Crystal record: NaCoMnO4 (Pmmn)

The starting structure is that of NaCo2O4 (Pmmn), with the Co on one of its sites replaced by Mn.

VASP relaxed the atoms and the lattice in PBE+U, with PBE PAW potentials (O, Na_pv, Mn_pv, Co), a 520 eV cutoff, Gaussian smearing of 0.05 eV, U = 3.9 eV on Mn d, U = 3.32 eV on Co d and 4×2×5 k-points along the computed cell's own vectors. r2SCAN was run once at that geometry, with no U, from the same starting spins. The spins are collinear and spin–orbit coupling is left out, so no moment has an orbital part. An atom's moment is the part within a sphere round it, so the atoms' moments needn't add up to the cell's. In a test, such moments on V to Ni lay typically 0.2 to 0.4 μB from measured ordered moments. In a test, a search of spin orders like the one below ended with antiparallel spins for three in four known antiferromagnets, and with parallel ones for seven in eight ferromagnets.

Computing times, on virtual CPUs of a shared server
Method | k-points | Work | Runs | Total CPU time
PBE+U (VASP) | 4×2×5 | 1 cell of 28 atoms, relaxed | 14 | 55 h
r2SCAN (VASP) | 4×2×5 | 1 cell of 28 atoms, fixed geometry | 1 | 2.6 h
A total includes any relaxation, mostly from another method's geometry, and further runs for band edges, spin states, other properties or references, whose cells and meshes can differ.

The PBE+U formation energy is against the pure elements, each relaxed by the same method but with no U on Mn or Co. It includes the fitted corrections of Wang et al. (2021) that the Materials Project uses: −0.687 eV for each O, −1.668 eV for each Mn and −1.638 eV for each Co. In a test on known compounds, such values lay typically 0.05 eV per atom from measured enthalpies, and over 0.18 in one case of ten. It doesn't show whether the crystal is stable against other compounds.

The crystal is orthorhombic, Pmmn (No. 59, origin choice 1), with a = 5.728 Å, b = 11.463 Å, c = 4.923 Å. These and the sites are of the conventional cell, and the computed one has 28 atoms.

Element | Site | Position | Spin moment in PBE+U (μB) | Spin moment in r2SCAN (μB)
O | 8g | 0.2478, 0.3400, 0.1647 | −0.06 | −0.01
O | 4e | 0, 0.3343, 0.6722 | −0.05 | 0.00
O | 4e | 0, 0.1622, 0.3376 | −0.03 | 0.02
Na | 2a | 0, 0, 0.6220 | 0.00 | 0.00
Na | 2b | 1/2, 0, 0.0482 | 0.00 | 0.00
Mn | 4e | 0, 0.2458, 0.0026 | 3.14 | 2.92
Co | 4d | 1/4, 1/4, 1/2 | 0.04 | 0.04

Property | Method and value
Net spin moment of the 28-atom cell | PBE+U gives 12.00 μB, r2SCAN gives 12.00 μB
Formation energy | PBE+U gives −1.773 eV/atom
Volume | PBE+U gives 11.54 Å³ per atom

In PBE+U the state given has parallel spins, and a gap at the computed k-points. Its spins started with sizes of 5 μB on Mn and 0.6 μB on Co. The crystal was first relaxed from a start with parallel spins, and two other patterns of signs were then tried at that geometry. The first state is the one given. The nearest other had antiparallel spins that cancel, and lay within 1 meV per atom of Mn of it, above or below. So small a difference leaves the true order open. The same was done from high starting moments on Co, which ended 81 meV per atom higher, with up to 3.1 μB on Co. The relaxation kept the symmetry of the atoms and their starting spins. Any distortions of under 0.02 Å were then averaged out.